Computed properties of RbNbTeO6 (P312)

This crystal was built from FrNbTeO6 (P312; itself a constructed crystal) by replacing Fr by Rb.

HSE06: hybrid DFT (our DFT code), gave the structure
r2SCAN: meta-GGA DFT (our DFT code), relaxed for itself
PET-MAD-S 1.6: machine-learned potential, relaxed for itself
TASK: meta-GGA DFT (VASP), at the HSE06 geometry

Computing times, on virtual CPUs of a shared AMD EPYC server
Method | k-points | One run
HSE06 (our DFT code) | 5×5×4 | 74 s on 2 CPUs
r2SCAN (our DFT code) | 5×5×4 | 38 s on 1 CPU
TASK (VASP) | 5×5×4 | not given
r2SCAN+D3(BJ)-ATM (our DFT code) | 5×5×4 | 23 s on 1 CPU
DD-r2SCANH (VASP) | 3×3×2 | not given
PET-MAD-S 1.6 | n/a | under 1 s on 1 CPU
PBEsol+DMFT (w2dynamics) | 8×8×6 | not given
One run is the wall time to compute the 9-atom cell from scratch, at fixed geometry with those k-points, plus any analysis of its bands, orbitals and charges, which differs between methods. One run of DD-r2SCANH (VASP) leaves out the run for its permittivity. DMFT's k-points and times are for primitive cells, which can have fewer atoms, and one run covers its bands and all the iterations of its loop.

Spin-orbit coupling is left out of the properties listed below, though the crystal holds Te. TASK is a meta-GGA for band gaps, whose exchange depends strongly on the kinetic energy density, with LDA correlation.

Property | Method and value
Band gap (eV) | HSE06 gives 3.79, r2SCAN gives 2.64, TASK gives 3.22
Formation energy (eV/atom) | HSE06 gives −1.848, r2SCAN gives −1.980
Volume per atom (Å³) | HSE06 gives 17.09, r2SCAN gives 17.03, PET-MAD-S 1.6 gives 16.99
Bulk modulus (GPa) | PET-MAD-S 1.6 gives 53
Harmonic-mean electron mass (m_e) | r2SCAN gives 0.751
Shear modulus (GPa) | PET-MAD-S 1.6 gives 23
Debye temperature from elasticity (K) | PET-MAD-S 1.6 gives 299

In HSE06 the gap is direct. The hybrid DD-r2SCANH in the program VASP disagrees on the band gap, giving 5.39 eV. Dynamical mean-field theory (PBEsol+DMFT in w2dynamics; U = 3.1 eV and J = 0.48 eV on Nb d; a static U of 8 eV on O p and 2 eV on Te p) describes the paramagnet at 600 K. Such results depend on U and J, and a gap is typically 0.6 eV off. The paramagnet is an insulator, whose states are 0% Nb d just below the gap and 57% just above. It has a gap of about 3.6 eV and no large unscreened d moment.

A sample of this composition has been made, with a cell that fits Fd-3m (Simon, 2010).

At 0 K, HSE06 finds no imaginary vibration at the zone centre.

The crystal is trigonal (P312). Its primitive cell in extended XYZ format, in Å:
9
Lattice="4.5904 2.6502 0 -4.5904 2.6502 0 0 0 6.3199" pbc="T T T"
O 1.793 1.083 4.245
O 2.756 3.661 4.245
O 0.042 3.206 4.245
O 1.793 4.217 2.074
O 2.756 1.639 2.074
O 0.042 2.094 2.074
Nb -1.53 2.65 3.16
Te 1.53 2.65 3.16
Rb 0 0 0

Rb has 6 O at 2.95 Å; Nb has 6 O at 1.99 Å; Te has 6 O at 1.92 Å.